Computed properties of Nb2AlN3 (P-6m2)

Nb2AlN3 was modelled from Nb2MoN3 (P-6m2; itself made from NbN by substitution) by replacing Mo by Al.

Structure relaxed by PBEsol in the program VASP. Relaxed separately: the machine-learned potential SevenNet-l3i5.

Computing times, on virtual CPUs of a shared server
Method | k-points | One run
PBEsol (VASP) | 11×11×2 | 2.6 min on 1 CPU
SevenNet-l3i5 | n/a | 1.6 s on 1 CPU
One run is the wall time to compute the 12-atom cell from scratch, at fixed geometry with those k-points, plus any analysis of its bands, orbitals and charges, which differs between methods.

A machine-learned potential finds that this structure, once disturbed, distorts and gains at least 151 meV per atom.

The crystal is hexagonal (P-6m2). Its primitive cell in extended XYZ format, in Å:
12
Lattice="2.5334 0 -1.4627 -2.5334 0 -1.4627 0 16.0346 0" pbc="T T T"
N 0 1.386 0
N 0 14.649 0
N 0 6.624 0
N 0 3.846 0
N 0 12.189 0
N 0 9.41 0
Nb -0.844 0 -1.463
Nb 0.844 8.017 -1.463
Nb -0.844 5.244 -1.463
Nb -0.844 10.791 -1.463
Al 0.844 2.624 -1.463
Al 0.844 13.41 -1.463

Nb has 6 N at 2.18 to 2.19 Å; Al has 6 N at 2.08 to 2.09 Å.

Property | PBEsol | SevenNet-l3i5
Formation energy (eV/atom) | −1.203 | −0.995
Volume per atom (Å³) | 9.90 | 10.36

It has no band gap in PBEsol.

At 0 K, SevenNet-l3i5 finds it unstable, with imaginary vibration at the zone centre (down to 80i cm⁻¹).